Relaxed structures: IrO2

Films of IrO2 with (001) faces were cut to different thicknesses. Each has the bulk's composition, and bare surfaces. The in-plane lattice was held at the bulk's, and all atoms relaxed.

The (001) surface of IrO2 (P42/mnm), 4.8 Å film, relaxed in PBE (GPAW):
9
Lattice="4.5239 0 0 0 4.5239 0 0 0 16.1894" pbc="T T F"
Ir 2.262 2.262 6.543
O 3.594 0.93 6.554
O 0.93 3.594 6.554
Ir 0 0 8.095
O 1.393 1.393 8.095
O 3.131 3.131 8.095
O 3.594 0.93 9.635
Ir 2.262 2.262 9.646
O 0.93 3.594 9.635

The (001) surface of IrO2 (P42/mnm), 6.4 Å film, relaxed in PBE (GPAW):
12
Lattice="4.5239 0 0 0 4.5239 0 0 0 17.7841" pbc="T T F"
O 3.59 0.934 6.475
O 0.934 3.59 6.475
Ir 2.262 2.262 6.699
Ir 0 0 7.926
O 1.374 1.374 8.166
O 3.15 3.15 8.166
O 3.636 0.888 9.618
O 0.888 3.636 9.618
Ir 2.262 2.262 9.858
Ir 0 0 11.085
O 1.328 1.328 11.309
O 3.196 3.196 11.309

The (001) surface of IrO2 (P42/mnm), 8.0 Å film, relaxed in PBE (GPAW):
15
Lattice="4.5239 0 0 0 4.5239 0 0 0 19.3788" pbc="T T F"
O 3.599 0.924 6.51
O 0.924 3.599 6.51
Ir 2.262 2.262 6.653
Ir 0 0 8.019
O 1.378 1.378 8.139
O 3.146 3.146 8.139
O 3.66 0.864 9.689
Ir 2.262 2.262 9.689
O 0.864 3.66 9.689
O 1.378 1.378 11.239
O 3.146 3.146 11.239
Ir 0 0 11.359
Ir 2.262 2.262 12.726
O 3.599 0.924 12.869
O 0.924 3.599 12.869
